Cubic CsMoIn2F6 from first principles

CsMoIn2F6 was built from KMoTl2F6 (Fm-3m) by replacing Tl by In, then replacing K by Cs.

The geometry is from r2SCAN (VASP, 520 eV cutoff) under symmetry constraints. Single-point runs followed with mBJ (VASP). Values from PBE (Quantum ESPRESSO) and the machine-learned potential MACE-MPA-0 follow a separate relaxation.

Computing times, on virtual CPUs of a shared server
Method | k-points | One run
r2SCAN (VASP) | 5×5×5 | not given
r2SCAN (GPAW) | 5×5×5 | 24 min on 8 CPUs
PBE (Quantum ESPRESSO) | 5×5×5 | not given
mBJ (VASP) | 5×5×5 | not given
MACE-MPA-0 | n/a | under 1 s on 1 CPU
One run is the wall time to compute the 10-atom cell from scratch, at fixed geometry with those k-points, plus any analysis of its bands, orbitals and charges, which differs between methods.

A machine-learned potential finds that this structure, once disturbed, distorts and gains at least 127 meV per atom. The spins were started parallel, and another order may lie lower.

data_CsMoIn2F6
_symmetry_space_group_name_H-M 'Fm-3m'
_symmetry_Int_Tables_number 225
_cell_length_a 9.558
_cell_length_b 9.558
_cell_length_c 9.558
_cell_angle_alpha 90
_cell_angle_beta 90
_cell_angle_gamma 90
loop_
_atom_site_label
_atom_site_fract_x
_atom_site_fract_y
_atom_site_fract_z
F1 0 0 0.2136
Cs1 0 0 0.5
Mo1 0 0 0
In1 0.25 0.25 0.25

Cs has 6 F at 2.74 Å; Mo has 6 F at 2.04 Å.

At 0 K, MACE-MPA-0 finds it unstable, with imaginary vibration at the zone centre (down to 115i cm⁻¹).

Band gap (eV): r2SCAN gives 0.29, mBJ gives 1.58, PBE gives 0.00
Formation energy (eV/atom): r2SCAN gives −2.239, PBE gives −2.032
Spin moment per atom (μB): r2SCAN gives 0.30, mBJ gives 0.30, PBE gives 0.30
Volume per atom (Å³): r2SCAN gives 21.83, PBE gives 22.64, MACE-MPA-0 gives 23.27

The r2SCAN gap is so narrow that the bands may be crossed or inverted.